Relaxed structures: RuCoNi2Si8

Biaxial strain was applied to RuCoNi2Si8 in the (11-20) plane. Positive strain is tensile. The atoms and the rest of the lattice relaxed, so that the only stress is the imposed one.

RuCoNi2Si8 (R-3m), +1.2% biaxial strain in the (11-20) plane, relaxed in PBE (VASP):
{"group": "C2/m", "cell": {"a": 6.745, "b": 3.802, "c": 13.116, "beta": 99.87}, "sites": [["Co", "2d", 0, 0.5, 0.5], ["Ni", "4i", 0.2461, 0, 0.7408], ["Ru", "2a", 0, 0, 0], ["Si", "4i", 0.0567, 0.5, 0.679], ["Si", "4i", 0.0632, 0, 0.1928], ["Si", "4i", 0.1878, 0, 0.5568], ["Si", "4i", 0.1957, 0.5, 0.0755]]}

RuCoNi2Si8 (R-3m), +2.4% biaxial strain in the (11-20) plane, relaxed in PBE (VASP):
{"group": "C2/m", "cell": {"a": 6.825, "b": 3.75, "c": 13.272, "beta": 99.87}, "sites": [["Co", "2d", 0, 0.5, 0.5], ["Ni", "4i", 0.2455, 0, 0.7411], ["Ru", "2a", 0, 0, 0], ["Si", "4i", 0.0535, 0.5, 0.6779], ["Si", "4i", 0.0615, 0, 0.1919], ["Si", "4i", 0.1905, 0, 0.5579], ["Si", "4i", 0.1998, 0.5, 0.0766]]}

RuCoNi2Si8 (R-3m), +3.6% biaxial strain in the (11-20) plane, relaxed in PBE (VASP):
{"group": "C2/m", "cell": {"a": 6.905, "b": 3.7, "c": 13.427, "beta": 99.87}, "sites": [["Co", "2d", 0, 0.5, 0.5], ["Ni", "4i", 0.2459, 0, 0.7415], ["Ru", "2a", 0, 0, 0], ["Si", "4i", 0.0511, 0.5, 0.6768], ["Si", "4i", 0.0588, 0, 0.1909], ["Si", "4i", 0.193, 0, 0.5589], ["Si", "4i", 0.2033, 0.5, 0.0774]]}

RuCoNi2Si8 (R-3m), +3.6% biaxial strain in the (11-20) plane, other dimensions held, relaxed in PBE (VASP):
{"group": "C2/m", "cell": {"a": 6.905, "b": 3.848, "c": 13.427, "beta": 99.87}, "sites": [["Co", "2d", 0, 0.5, 0.5], ["Ni", "4i", 0.2459, 0, 0.7414], ["Ru", "2a", 0, 0, 0], ["Si", "4i", 0.0555, 0.5, 0.6786], ["Si", "4i", 0.0625, 0, 0.1915], ["Si", "4i", 0.1888, 0, 0.5572], ["Si", "4i", 0.1969, 0.5, 0.0747]]}
